Orthorhombic Ta4TiC5 from first principles

The starting structure is that of TaC (Fm-3m), with 1/5 of the Ta replaced by Ti in one ordered arrangement.

How was it computed?
Structure relaxed by r2SCAN in the program VASP. Relaxed separately: PBEsol (GPAW) and the machine-learned potential MACE-MPA-0.

Computing times, on virtual CPUs of a shared Intel Xeon server
Method | k-points | One run
r2SCAN (VASP) | 9×9×9 | not given
r2SCAN (GPAW) | 9×9×9 | 19 min on 8 CPUs
PBEsol (GPAW) | 9×9×9 | 5.9 min on 8 CPUs
MACE-MPA-0 | n/a | under 1 s on 1 CPU
PBEsol+DMFT (w2dynamics) | 12×12×12 | not given
One run is the wall time to compute the 10-atom cell from scratch, at fixed geometry with those k-points, plus any analysis of its bands, orbitals and charges, which differs between methods. DMFT's k-points and times are for primitive cells, which can have fewer atoms, and one run covers its bands and all the iterations of its loop.

The formation energy's elemental references include diamond-cubic C. The density of states is a broadened average over interpolated bands, and can be 20% or more from the value at the Fermi level itself.

Where are the atoms?
The crystal is orthorhombic (Immm). Its primitive cell in fractional coordinates:
a, b, c = 3.149, 4.433, 8.315 Å; α, β, γ = 105.46°, 100.91°, 90°
C 0.8001 0.3001 0.6002
C 0.1999 0.6999 0.3998
C 0.5985 0.0985 0.1971
C 0 0.5 0
C 0.4015 0.9015 0.8029
Ti 0 0 0
Ta 0.8012 0.8012 0.6023
Ta 0.1988 0.1988 0.3977
Ta 0.5982 0.5982 0.1963
Ta 0.4018 0.4018 0.8037

What does the calculation predict?
Formation energy (eV/atom): r2SCAN gives −0.823, PBEsol gives −0.753, MACE-MPA-0 gives −0.728
Volume per atom (Å³): r2SCAN gives 10.97, PBEsol gives 10.79, MACE-MPA-0 gives 10.97
Bulk modulus (GPa): MACE-MPA-0 gives 352
Density of states at E_F (states/eV per atom): r2SCAN gives 0.28, PBEsol gives 0.29

It has no band gap in r2SCAN. Dynamical mean-field theory (PBEsol+DMFT in w2dynamics; U = 3.7 eV and J = 0.57 eV on Ti d) describes the paramagnet at 600 K. Such results depend on U and J. The paramagnet is a Fermi liquid. It has a mass enhancement of 1.0 and no large unscreened d moment.

What is known of its stability?
At 0 K, MACE-MPA-0 finds no imaginary vibration in a supercell of 80 atoms.